Orthorhombic ScSn2NbO6 from first principles

ScSn2NbO6 was modelled from ScPb2NbO6 (Amm2; itself made from PbZrO3 by substitution) by replacing Pb by Sn.

Structure relaxed by PBE in the program VASP. Also run on that structure: the hybrid r2SCAN0 (VASP) and r2SCAN (VASP). Relaxed separately: the machine-learned potential MACE-MPA-0.

Computing times, on virtual CPUs of a shared server
Method | k-points | One run
PBE (VASP) | 3×6×6 | 2.5 min on 1 CPU
r2SCAN (VASP) | 3×6×6 | 2.2 min on 2 CPUs
r2SCAN0 (VASP) | 2×4×4 | 6.9 min on 16 CPUs
MACE-MPA-0 | n/a | under 1 s on 1 CPU
One run is the wall time to compute the 10-atom cell from scratch, at fixed geometry with those k-points, plus any analysis of its bands, orbitals and charges, which differs between methods.

Property | Method and value
Band gap (eV) | PBE gives 2.36, r2SCAN0 gives 4.24, r2SCAN gives 2.71
Formation energy (eV/atom) | PBE gives −2.297, MACE-MPA-0 gives −2.387
Volume per atom (Å³) | PBE gives 14.42, MACE-MPA-0 gives 14.83
Bulk modulus (GPa) | PBE gives 81, MACE-MPA-0 gives 88
Harmonic-mean electron mass (m_e) | PBE gives 0.421
Harmonic-mean hole mass (m_e) | PBE gives 0.61, r2SCAN gives 0.61
Shear modulus (GPa) | PBE gives 28, MACE-MPA-0 gives 29

In PBE the gap is indirect; the valence edge is mainly O p and Sn s; the conduction edge is mainly Sn p.

At 0 K, PBE finds no imaginary vibration at the zone centre.

{"space_group": "Amm2 (No. 38)", "abc_angstrom": [8.004, 5.929, 6.077], "angles": [90, 90, 90], "sites": [["O", "4d", 0, 0.2448, 0.2996], ["O", "4c", 0.2391, 0, 0.5726], ["O", "4e", 0.5, 0.2779, 0.3083], ["Sc", "2b", 0.5, 0, 0.5039], ["Nb", "2a", 0, 0, 0.4861], ["Sn", "4c", 0.2805, 0, 0.9315]]}

Sc has 6 O at 2.03 to 2.27 Å; Nb has 6 O at 1.84 to 2.43 Å; Sn has 3 O at 2.21 to 2.32 Å.